Relaxed structures: Ag2Cu3Al2

In Ag2Cu3Al2, a fraction x of the Ag atoms was replaced by Ni. Every composition used one cell of 7 atoms with 2 of these sites, and the atoms and the lattice relaxed.

Ag2Cu3Al2 (C2/m), relaxed in BEEF-vdW (VASP):
{"group": "C2/m", "cell": {"a": 9.451, "b": 3.009, "c": 7.278, "beta": 93.5}, "sites": [["Ag", "4i", 0.1314, 0, 0.414], ["Al", "4i", 0.0952, 0.5, 0.748], ["Cu", "2a", 0, 0, 0], ["Cu", "4i", 0.202, 0.5, 0.1195]]}

Ag2Cu3Al2 (C2/m), relaxed in r2SCAN+rVV10 (our DFT code):
{"group": "C2/m", "cell": {"a": 9.215, "b": 2.961, "c": 7.093, "beta": 93.44}, "sites": [["Ag", "4i", 0.1322, 0, 0.4125], ["Al", "4i", 0.0949, 0.5, 0.7461], ["Cu", "2a", 0, 0, 0], ["Cu", "4i", 0.2009, 0.5, 0.1177]]}

NiAgCu3Al2 (Cm), relaxed in PBEsol (our DFT code):
{"group": "Cm", "cell": {"a": 9.144, "b": 3.044, "c": 6.446, "beta": 98.08}, "sites": [["Ag", "2a", 0.1457, 0, 0.4218], ["Al", "2a", 0.0724, 0.5, 0.7321], ["Al", "2a", 0.41, 0, 0.2923], ["Cu", "2a", 0.211, 0.5, 0.1077], ["Cu", "2a", 0.2918, 0, 0.8481], ["Cu", "2a", 0.4906, 0.5, 0.0107], ["Ni", "2a", 0.3786, 0.5, 0.5872]]}

NiAgCu3Al2 (Cm), relaxed in BEEF-vdW (VASP) (doubtful: it relaxed to a cell whose proportions differ from the given one's by over 8%):
{"group": "Cm", "cell": {"a": 9.735, "b": 2.889, "c": 6.834, "beta": 99.03}, "sites": [["Ag", "2a", 0.1485, 0, 0.4261], ["Al", "2a", 0.0699, 0.5, 0.744], ["Al", "2a", 0.4063, 0, 0.2947], ["Cu", "2a", 0.2109, 0.5, 0.101], ["Cu", "2a", 0.2915, 0, 0.8325], ["Cu", "2a", 0.4859, 0.5, 0.0215], ["Ni", "2a", 0.3869, 0.5, 0.5802]]}

NiAgCu3Al2 (Cm), relaxed in r2SCAN+rVV10 (our DFT code):
{"group": "Cm", "cell": {"a": 9.21, "b": 3.0, "c": 6.492, "beta": 98.16}, "sites": [["Ag", "2a", 0.146, 0, 0.422], ["Al", "2a", 0.072, 0.5, 0.7332], ["Al", "2a", 0.4097, 0, 0.2927], ["Cu", "2a", 0.2111, 0.5, 0.1069], ["Cu", "2a", 0.2918, 0, 0.8469], ["Cu", "2a", 0.4904, 0.5, 0.0115], ["Ni", "2a", 0.3791, 0.5, 0.5868]]}

NiAgCu3Al2 (Cm), relaxed in HSE06 (our DFT code):
{"group": "Cm", "cell": {"a": 9.458, "b": 2.955, "c": 6.649, "beta": 98.64}, "sites": [["Ag", "2a", 0.1481, 0, 0.4241], ["Al", "2a", 0.0678, 0.5, 0.7358], ["Al", "2a", 0.4088, 0, 0.299], ["Cu", "2a", 0.2124, 0.5, 0.1041], ["Cu", "2a", 0.2902, 0, 0.837], ["Cu", "2a", 0.488, 0.5, 0.018], ["Ni", "2a", 0.3845, 0.5, 0.5819]]}

Ni2Cu3Al2 (C2/m), relaxed in PBEsol (our DFT code):
{"group": "C2/m", "cell": {"a": 8.245, "b": 3.412, "c": 5.838, "beta": 97.24}, "sites": [["Al", "4i", 0.0792, 0.5, 0.7077], ["Cu", "2a", 0, 0, 0], ["Cu", "4i", 0.2121, 0.5, 0.1434], ["Ni", "4i", 0.1382, 0, 0.4221]]}

Ni2Cu3Al2 (C2/m), relaxed in BEEF-vdW (VASP):
{"group": "C2/m", "cell": {"a": 8.424, "b": 3.448, "c": 5.987, "beta": 97.22}, "sites": [["Al", "4i", 0.0792, 0.5, 0.7049], ["Cu", "2a", 0, 0, 0], ["Cu", "4i", 0.2123, 0.5, 0.1439], ["Ni", "4i", 0.1374, 0, 0.4223]]}

Ni2Cu3Al2 (C2/m), relaxed in r2SCAN+rVV10 (our DFT code):
{"group": "C2/m", "cell": {"a": 8.282, "b": 3.369, "c": 5.873, "beta": 97.44}, "sites": [["Al", "4i", 0.0787, 0.5, 0.7067], ["Cu", "2a", 0, 0, 0], ["Cu", "4i", 0.2121, 0.5, 0.1431], ["Ni", "4i", 0.1383, 0, 0.4221]]}

Ni2Cu3Al2 (C2/m), relaxed in HSE06 (our DFT code):
{"group": "C2/m", "cell": {"a": 8.436, "b": 3.292, "c": 6.072, "beta": 96.92}, "sites": [["Al", "4i", 0.0801, 0.5, 0.6982], ["Cu", "2a", 0, 0, 0], ["Cu", "4i", 0.2126, 0.5, 0.1433], ["Ni", "4i", 0.1356, 0, 0.419]]}
